Relaxed structures: RbNaF2

Films of RbNaF2 with (110) faces were cut to different thicknesses. Each has the bulk's composition, and bare surfaces. Indices refer to the conventional cell of the ordered crystal (P4/mmm). On the cubic axes of the simpler crystal in which Rb and Na aren't told apart, (110) is of the type {100}. The in-plane lattice was held at the bulk's, and all atoms relaxed.

RbNaF2 (P4/mmm), relaxed in LDA (CP2K):
{"group": "P4/mmm", "cell": {"a": 3.666, "c": 5.155}, "sites": [["F", "1b", 0, 0, 0.5], ["F", "1c", 0.5, 0.5, 0], ["Na", "1d", 0.5, 0.5, 0.5], ["Rb", "1a", 0, 0, 0]]}

The (110) surface of RbNaF2 (P4/mmm), 5.3 Å film, relaxed in r2SCAN (VASP):
8
Lattice="5.2806 0 0 0 5.2944 0 0 0 15.6443" pbc="T T F"
Rb 0 2.647 6.255
F 0 0 6.566
F 2.64 2.647 6.696
Na 2.64 0 6.784
F 2.64 0 8.948
Na 2.64 2.647 8.86
F 0 2.647 9.078
Rb 0 0 9.389

The (110) surface of RbNaF2 (P4/mmm), 5.3 Å film, relaxed in PBEsol (Quantum ESPRESSO):
8
Lattice="5.2703 0 0 0 5.2894 0 0 0 15.6443" pbc="T T F"
Rb 0 2.645 6.292
F 0 0 6.559
F 2.635 2.645 6.683
Na 2.635 0 6.775
Na 2.635 2.645 8.869
F 2.635 0 8.961
F 0 2.645 9.085
Rb 0 0 9.353

The (110) surface of RbNaF2 (P4/mmm), 5.3 Å film, relaxed in LDA (CP2K):
8
Lattice="5.1562 0 0 0 5.1836 0 0 0 15.6443" pbc="T T F"
Rb 0 2.592 6.3
F 0 0 6.622
F 2.578 2.592 6.699
Na 2.578 0 6.803
Na 2.578 2.592 8.841
F 2.578 0 8.946
F 0 2.592 9.022
Rb 0 0 9.344

The (110) surface of RbNaF2 (P4/mmm), 7.9 Å film, relaxed in r2SCAN (VASP):
12
Lattice="5.2806 0 0 0 5.2944 0 0 0 18.2886" pbc="T T F"
Rb 0 2.647 6.308
F 0 0 6.419
Na 2.64 0 6.908
F 2.64 2.647 6.926
Rb 0 0 9.144
F 2.64 0 9.144
F 0 2.647 9.144
Na 2.64 2.647 9.144
Na 2.64 0 11.38
F 2.64 2.647 11.362
F 0 0 11.869
Rb 0 2.647 11.98

The (110) surface of RbNaF2 (P4/mmm), 7.9 Å film, relaxed in PBEsol (Quantum ESPRESSO):
12
Lattice="5.2703 0 0 0 5.2894 0 0 0 18.2886" pbc="T T F"
Rb 0 2.645 6.341
F 0 0 6.434
Na 2.635 0 6.884
F 2.635 2.645 6.898
Rb 0 0 9.144
F 2.635 0 9.144
F 0 2.645 9.144
Na 2.635 2.645 9.144
Na 2.635 0 11.405
F 2.635 2.645 11.39
F 0 0 11.854
Rb 0 2.645 11.947

The (110) surface of RbNaF2 (P4/mmm), 7.9 Å film, relaxed in LDA (CP2K):
12
Lattice="5.1562 0 0 0 5.1836 0 0 0 18.2886" pbc="T T F"
Rb 0 2.592 6.391
F 0 0 6.488
Na 2.578 0 6.937
F 2.578 2.592 6.954
Rb 0 0 9.144
F 2.578 0 9.144
F 0 2.592 9.144
Na 2.578 2.592 9.144
F 2.578 2.592 11.334
Na 2.578 0 11.351
F 0 0 11.8
Rb 0 2.592 11.898

The (110) surface of RbNaF2 (P4/mmm), 10.6 Å film, relaxed in r2SCAN (VASP):
16
Lattice="5.2806 0 0 0 5.2944 0 0 0 20.9328" pbc="T T F"
Rb 0 2.647 6.285
F 0 0 6.48
Na 2.64 0 7.045
F 2.64 2.647 7.021
F 0 2.647 9.043
Rb 0 0 9.186
Na 2.64 2.647 9.24
F 2.64 0 9.328
F 2.64 2.647 11.605
Na 2.64 0 11.693
Rb 0 2.647 11.747
F 0 0 11.89
F 2.64 0 13.911
Na 2.64 2.647 13.888
F 0 2.647 14.453
Rb 0 0 14.648

The (110) surface of RbNaF2 (P4/mmm), 10.6 Å film, relaxed in PBEsol (Quantum ESPRESSO):
16
Lattice="5.2703 0 0 0 5.2894 0 0 0 20.9328" pbc="T T F"
Rb 0 2.645 6.329
F 0 0 6.484
Na 2.635 0 7.005
F 2.635 2.645 6.991
F 0 2.645 9.067
Rb 0 0 9.179
Na 2.635 2.645 9.237
F 2.635 0 9.304
F 2.635 2.645 11.629
Na 2.635 0 11.696
Rb 0 2.645 11.754
F 0 0 11.866
F 2.635 0 13.942
Na 2.635 2.645 13.928
F 0 2.645 14.448
Rb 0 0 14.604

The (110) surface of RbNaF2 (P4/mmm), 10.6 Å film, relaxed in LDA (CP2K):
16
Lattice="5.1562 0 0 0 5.1836 0 0 0 20.9328" pbc="T T F"
Rb 0 2.592 6.387
F 0 0 6.579
Na 2.578 0 7.072
F 2.578 2.592 7.062
F 0 2.592 9.067
Rb 0 0 9.219
F 2.578 0 9.34
Na 2.578 2.592 9.255
F 2.578 2.592 11.593
Na 2.578 0 11.677
Rb 0 2.592 11.714
F 0 0 11.866
F 2.578 0 13.871
Na 2.578 2.592 13.861
F 0 2.592 14.354
Rb 0 0 14.545

The (110) surface of RbNaF2 (P4/mmm), 13.2 Å film, relaxed in r2SCAN (VASP):
20
Lattice="5.2806 0 0 0 5.2944 0 0 0 23.5771" pbc="T T F"
Rb 0 2.647 6.336
F 0 0 6.446
Na 2.64 0 7.096
F 2.64 2.647 7.122
Rb 0 0 9.139
F 0 2.647 9.099
F 2.64 0 9.406
Na 2.64 2.647 9.359
F 0 0 11.789
Na 2.64 0 11.789
Rb 0 2.647 11.789
F 2.64 2.647 11.789
F 2.64 0 14.171
Na 2.64 2.647 14.218
Rb 0 0 14.438
F 0 2.647 14.478
Na 2.64 0 16.481
F 2.64 2.647 16.455
F 0 0 17.131
Rb 0 2.647 17.242

The (110) surface of RbNaF2 (P4/mmm), 13.2 Å film, relaxed in PBEsol (Quantum ESPRESSO):
20
Lattice="5.2703 0 0 0 5.2894 0 0 0 23.5771" pbc="T T F"
Rb 0 2.645 6.361
F 0 0 6.47
Na 2.635 0 7.048
F 2.635 2.645 7.058
F 0 2.645 9.104
Rb 0 0 9.153
Na 2.635 2.645 9.312
F 2.635 0 9.367
F 0 0 11.789
Na 2.635 0 11.789
Rb 0 2.645 11.789
F 2.635 2.645 11.789
F 2.635 0 14.21
Na 2.635 2.645 14.265
Rb 0 0 14.424
F 0 2.645 14.473
Na 2.635 0 16.529
F 2.635 2.645 16.52
F 0 0 17.108
Rb 0 2.645 17.216

The (110) surface of RbNaF2 (P4/mmm), 13.2 Å film, relaxed in LDA (CP2K):
20
Lattice="5.1562 0 0 0 5.1836 0 0 0 23.5771" pbc="T T F"
Rb 0 2.592 6.455
F 0 0 6.565
Na 2.578 0 7.137
F 2.578 2.592 7.168
F 0 2.592 9.146
Rb 0 0 9.196
F 2.578 0 9.432
Na 2.578 2.592 9.375
F 0 0 11.789
Na 2.578 0 11.789
Rb 0 2.592 11.789
F 2.578 2.592 11.789
F 2.578 0 14.145
Na 2.578 2.592 14.202
Rb 0 0 14.381
F 0 2.592 14.431
Na 2.578 0 16.44
F 2.578 2.592 16.409
F 0 0 17.013
Rb 0 2.592 17.122
